Computed properties of MgZn4O5 (Immm)

The starting structure is that of ZnO (Fm-3m), with 1/5 of the Zn replaced by Mg in one ordered arrangement.

Method
The geometry is from HSE06 (our DFT code, 420 eV cutoff) under symmetry constraints. Values from r2SCAN (our DFT code) and the machine-learned potential SevenNet-l3i5 follow a separate relaxation.

Computing times, on virtual CPUs of a shared AMD EPYC server
Method | k-points | One run
HSE06 (our DFT code) | 8×8×8 | 48 s on 6 CPUs
HSE06 (VASP) | 5×5×5 | not given
r2SCAN (our DFT code) | 8×8×8 | 51 s on 1 CPU
TASK (VASP) | 8×8×8 | not given
r2SCAN+D3(BJ) (our DFT code) | 8×8×8 | 30 s on 1 CPU
HISS (our DFT code) | 5×5×5 | 35 s on 2 CPUs
SevenNet-l3i5 | n/a | under 1 s on 1 CPU
One run is the wall time to compute the 10-atom cell from scratch, at fixed geometry with those k-points, plus any analysis of its bands, orbitals and charges, which differs between methods. Semilocal runs correct the energies, forces and stresses of HSE06 (VASP) for a coarse k-mesh, and a single run's time leaves them out.

Properties
Property | HSE06 | r2SCAN | SevenNet-l3i5
Band gap (eV) | 3.13 | 2.00 | n/a
Formation energy (eV/atom) | −1.689 | −1.820 | −1.579
Volume per atom (Å³) | 9.67 | 9.64 | 10.09
Bulk modulus (GPa) | n/a | n/a | 166
Harmonic-mean electron mass (m_e) | n/a | 0.244 | n/a
Shear modulus (GPa) | n/a | n/a | 64

In HSE06 the gap is nearly direct; the conduction edge is mainly Zn s and O s. The force field rigid-ion Morse disagrees on the shear modulus, giving 111 GPa. The hybrid HISS in our DFT code disagrees on the band gap, giving 4.19 eV.

Experiment
The measured smallest direct gap is 4.73 eV (Lu et al., 2013; on samples of about this composition whose sites are disordered), while HSE06 gives 3.14 eV.

Stability
At 0 K, PBEsol in our DFT code finds no imaginary vibration at the zone centre.

Structure
The crystal is orthorhombic (Immm). Its primitive cell in POSCAR format:
MgZn4O5
1.0
-3.0149 0 0
0 -4.2584 0
1.5074 2.1292 7.5312
O Mg Zn
5 1 4
Direct
0.7997 0.2997 0.5994
0.4023 0.9023 0.8046
0 0.5 0
0.5977 0.0977 0.1954
0.2003 0.7003 0.4006
0 0 0
0.5999 0.5999 0.1998
0.199 0.199 0.3981
0.801 0.801 0.6019
0.4001 0.4001 0.8002

Mg has 6 O at 2.11 to 2.13 Å; Zn has 6 O at 2.13 to 2.15 Å.